Tetragonal Ta3Ni2 from first principles

Ta3Ni2 was derived from Ta3Cu2 (I4/mmm) by replacing Cu by Ni.

Our DFT code relaxed the cell in r2SCAN, with our DFT code's soft PAW datasets, plane waves to 500 eV, Gaussian smearing of 0.1 eV. A copy was also relaxed with the hybrid HSE06 (our DFT code), PBEsol (our DFT code) and the machine-learned potential PET-OMat-S.

Computing times, on virtual CPUs of a shared AMD EPYC server
Method | k-points | One run
r2SCAN (our DFT code) | 12×12×12 | 45 s on 1 CPU
r2SCAN (VASP) | 12×12×12 | not given
PBEsol (our DFT code) | 12×12×12 | 39 s on 1 CPU
r2SCAN (our DFT code, second run) | 12×12×12 | 32 s on 1 CPU
HSE06 (our DFT code) | 10×10×10 | 45 s on 8 CPUs
HISS (our DFT code) | 10×10×10 | 55 s on 8 CPUs
PET-OMat-S | n/a | under 1 s on 1 CPU
One run is the wall time to compute the 5-atom cell from scratch, at fixed geometry with those k-points, plus any analysis of its bands, orbitals and charges, which differs between methods.

The properties listed below are for a state with no moment on Ni. HSE06 tends to make a metal's bands too wide and its moments too large, so a GGA is often nearer to measurement. The density of states is a broadened average over interpolated bands, and can be 20% or more from the value at the Fermi level itself.

data_Ta3Ni2
_symmetry_space_group_name_H-M 'I4/mmm'
_symmetry_Int_Tables_number 139
_cell_length_a 3.153
_cell_length_b 3.153
_cell_length_c 15.144
_cell_angle_alpha 90
_cell_angle_beta 90
_cell_angle_gamma 90
loop_
_atom_site_label
_atom_site_fract_x
_atom_site_fract_y
_atom_site_fract_z
Ni1 0 0 0.2058
Ta1 0 0 0
Ta2 0 0 0.38

Property | r2SCAN | HSE06 | PBEsol | PET-OMat-S
Formation energy (eV/atom) | −0.160 | −0.172 | −0.176 | −0.173
Volume per atom (Å³) | 15.06 | 15.11 | 14.81 | 15.29
Bulk modulus (GPa) | n/a | 217 | 222 | 194
Density of states at E_F (states/eV per atom) | 0.70 | 0.52 | 0.76 | n/a
Shear modulus (GPa) | n/a | 88 | 63 | 43
Highest phonon at Γ (cm⁻¹) | 223 | 229 | 221 | 223

It has no band gap in r2SCAN, and the states at the Fermi level are mainly Ta d and Ni d. It has none in HSE06 or HISS either. The force field EAM disagrees on the bulk modulus, giving 138 GPa.

At 0 K, r2SCAN finds no imaginary vibration at the zone centre.